Crystal record: Mn2NiHg3 (P4/mmm)

This crystal was built from Mn2NiZn3 (P4/mmm; itself made from MnZn by substitution) by replacing Zn by Hg.

Structure relaxed by PBEsol in the program VASP. Also run on that structure: SCAN (VASP). Relaxed separately: the machine-learned potential MACE-MPA-0.

Computing times, on virtual CPUs of a shared server
Method | k-points | One run
PBEsol (VASP) | 11×11×2 | 3.4 min on 16 CPUs
SCAN (VASP) | 11×11×2 | 33 min on 16 CPUs
MACE-MPA-0 | n/a | under 1 s on 1 CPU
One run is the wall time to compute the 12-atom cell from scratch, at fixed geometry with those k-points, plus any analysis of its bands, orbitals and charges, which differs between methods.

The cell's proportions changed by 27% as it relaxed. The density of states is a broadened average over interpolated bands, and can be 20% or more from the value at the Fermi level itself. The formation energy's elemental references include antiferromagnetic fcc Mn. The spins were started parallel, and another order may lie lower.

Property | Method and value
Formation energy (eV/atom) | PBEsol gives 0.261, MACE-MPA-0 gives 0.270
Spin moment per atom (μB) | PBEsol gives 1.27, SCAN gives 1.37
Volume per atom (Å³) | PBEsol gives 16.40, MACE-MPA-0 gives 17.43
Bulk modulus (GPa) | MACE-MPA-0 gives 90
Density of states within 0.4 eV of E_F (states/eV per atom) | PBEsol gives 0.75, SCAN gives 0.50

It has no band gap in PBEsol, and the states at the Fermi level are mainly Mn d and Ni d.

At 0 K, MACE-MPA-0 finds a vibration that is very soft or unstable. In PBEsol it is unstable against its elements.

The crystal is tetragonal (P4/mmm). Its primitive cell in extended XYZ format, in Å:
12
Lattice="3.1909 0 0 0 3.1909 0 0 0 19.3261" pbc="T T T"
Mn 0 0 4.583
Mn 0 0 7.981
Mn 0 0 11.345
Mn 0 0 14.743
Ni 0 0 17.846
Ni 0 0 1.48
Hg 1.595 1.595 0
Hg 1.595 1.595 2.968
Hg 1.595 1.595 6.299
Hg 1.595 1.595 9.663
Hg 1.595 1.595 13.027
Hg 1.595 1.595 16.358